Relaxed structures: Rb2CuAuCl2Br4

Hydrostatic pressure was applied to Rb2CuAuCl2Br4. The atoms and the lattice relaxed at each pressure.

Rb2CuAuCl2Br4 (I4/mmm), at 0.5 GPa, relaxed in HSE06 (VASP) (doubtful: two programs disagree under PBEsol):
{"group": "I4/mmm", "cell": {"a": 7.554, "c": 10.772}, "sites": [["Au", "2b", 0, 0, 0.5], ["Br", "8h", 0.2302, 0.2302, 0.5], ["Cl", "4e", 0, 0, 0.1995], ["Cu", "2a", 0, 0, 0], ["Rb", "4d", 0, 0.5, 0.25]]}

Rb2CuAuCl2Br4 (I4/mmm), at 0.5 GPa, relaxed in PBEsol (GPAW) (doubtful: two programs disagree under PBEsol):
{"group": "I4/mmm", "cell": {"a": 7.36, "c": 10.442}, "sites": [["Au", "2b", 0, 0, 0.5], ["Br", "8h", 0.2402, 0.2402, 0.5], ["Cl", "4e", 0, 0, 0.2075], ["Cu", "2a", 0, 0, 0], ["Rb", "4d", 0, 0.5, 0.25]]}

Rb2CuAuCl2Br4 (I4/mmm), at 0.5 GPa, relaxed in r2SCAN (VASP) (doubtful: two programs disagree under PBEsol):
{"group": "I4/mmm", "cell": {"a": 7.437, "c": 10.587}, "sites": [["Au", "2b", 0, 0, 0.5], ["Br", "8h", 0.2371, 0.2371, 0.5], ["Cl", "4e", 0, 0, 0.2045], ["Cu", "2a", 0, 0, 0], ["Rb", "4d", 0, 0.5, 0.25]]}

Rb2CuAuCl2Br4 (I4/mmm), at 1 GPa, relaxed in HSE06 (VASP) (doubtful: two programs disagree under PBEsol):
{"group": "I4/mmm", "cell": {"a": 7.482, "c": 10.648}, "sites": [["Au", "2b", 0, 0, 0.5], ["Br", "8h", 0.2322, 0.2322, 0.5], ["Cl", "4e", 0, 0, 0.2022], ["Cu", "2a", 0, 0, 0], ["Rb", "4d", 0, 0.5, 0.25]]}

Rb2CuAuCl2Br4 (I4/mmm), at 1 GPa, relaxed in PBEsol (GPAW) (doubtful: two programs disagree under PBEsol):
{"group": "I4/mmm", "cell": {"a": 7.316, "c": 10.342}, "sites": [["Au", "2b", 0, 0, 0.5], ["Br", "8h", 0.2414, 0.2414, 0.5], ["Cl", "4e", 0, 0, 0.2098], ["Cu", "2a", 0, 0, 0], ["Rb", "4d", 0, 0.5, 0.25]]}

Rb2CuAuCl2Br4 (I4/mmm), at 1 GPa, relaxed in r2SCAN (VASP) (doubtful: two programs disagree under PBEsol):
{"group": "I4/mmm", "cell": {"a": 7.388, "c": 10.491}, "sites": [["Au", "2b", 0, 0, 0.5], ["Br", "8h", 0.2384, 0.2384, 0.5], ["Cl", "4e", 0, 0, 0.2067], ["Cu", "2a", 0, 0, 0], ["Rb", "4d", 0, 0.5, 0.25]]}

Rb2CuAuCl2Br4 (I4/mmm), at 1.5 GPa, relaxed in HSE06 (VASP) (doubtful: two programs disagree under PBEsol):
{"group": "I4/mmm", "cell": {"a": 7.426, "c": 10.55}, "sites": [["Au", "2b", 0, 0, 0.5], ["Br", "8h", 0.2338, 0.2338, 0.5], ["Cl", "4e", 0, 0, 0.2043], ["Cu", "2a", 0, 0, 0], ["Rb", "4d", 0, 0.5, 0.25]]}

Rb2CuAuCl2Br4 (I4/mmm), at 1.5 GPa, relaxed in PBEsol (GPAW) (doubtful: two programs disagree under PBEsol):
{"group": "I4/mmm", "cell": {"a": 7.278, "c": 10.257}, "sites": [["Au", "2b", 0, 0, 0.5], ["Br", "8h", 0.2425, 0.2425, 0.5], ["Cl", "4e", 0, 0, 0.2118], ["Cu", "2a", 0, 0, 0], ["Rb", "4d", 0, 0.5, 0.25]]}

Rb2CuAuCl2Br4 (I4/mmm), at 1.5 GPa, relaxed in r2SCAN (VASP) (doubtful: two programs disagree under PBEsol):
{"group": "I4/mmm", "cell": {"a": 7.345, "c": 10.41}, "sites": [["Au", "2b", 0, 0, 0.5], ["Br", "8h", 0.2396, 0.2396, 0.5], ["Cl", "4e", 0, 0, 0.2086], ["Cu", "2a", 0, 0, 0], ["Rb", "4d", 0, 0.5, 0.25]]}
